Orthorhombic CdHgSeTe from first principles

This crystal was built from CdZnSeTe (I212121) by replacing Zn by Hg.

How was it computed?
We optimised the atoms and lattice with plane-wave r2SCAN in our DFT code, keeping the symmetry. For comparison we relaxed it with PBEsol (our DFT code).

Computing times, on virtual CPUs of a shared Intel Xeon server
Method | k-points | One run
r2SCAN (our DFT code) | 6×6×6 | 3.6 min on 1 CPU
PBEsol (our DFT code) | 6×6×6 | 3 min on 1 CPU
HSE06 (our DFT code) | 3×3×3 | 1.8 min on 2 CPUs
r2SCANh (VASP) | 3×3×3 | not given
One run is the wall time to compute the 8-atom cell from scratch, at fixed geometry with those k-points, plus any analysis of its bands, orbitals and charges, which differs between methods.

Spin-orbit coupling is left out of the properties listed below, though the crystal holds Hg and Te. For the thermal conductivity, force constants were fitted to randomly displaced supercells, with k-meshes of their own, for the phonons' Boltzmann equation with three-phonon, four-phonon and isotope scattering. The crystal is perfect, ordered and at its 0 K volume, and conduction and scattering by electrons are left out. With PBEsol, half of about 90 measured crystals came within a fifth and nine in ten within a factor of 1.7, not counting the softest and most anharmonic, for which no value is given. Heat that tunnels between modes is added, by Wigner's formula. Where a gap was too narrow for Born charges, long-range dipole forces are left out, which in tests changed a value by up to about 10%. A random alloy can conduct several times less than an ordered one, and tens of times less if its masses differ widely.

What does the calculation predict?
Property | r2SCAN | PBEsol
Band gap (eV) | 0.15 | 0.00
Formation energy (eV/atom) | −0.429 | −0.312
Volume per atom (Å³) | 32.20 | 31.33
Mean lattice thermal conductivity at 300 K (W/(m K)) | n/a | 0.87

The r2SCAN gap is so narrow that the bands may be crossed or inverted. The hybrid r2SCANh in the program VASP disagrees on the band gap, giving 0.60 eV. The hybrid HSE06 in our DFT code disagrees on the band gap, giving 0.56 eV.

What is known of its stability?
At 0 K, r2SCAN finds no imaginary vibration at the zone centre.

Where are the atoms?
data_CdHgSeTe
_symmetry_space_group_name_H-M 'I212121'
_symmetry_Int_Tables_number 24
_cell_length_a 6.369
_cell_length_b 6.372
_cell_length_c 12.695
_cell_angle_alpha 90
_cell_angle_beta 90
_cell_angle_gamma 90
loop_
_atom_site_label
_atom_site_fract_x
_atom_site_fract_y
_atom_site_fract_z
Hg1 0 0.25 0.6276
Se1 0.7481 0 0.25
Cd1 0 0.25 0.1385
Te1 0.25 0.0083 0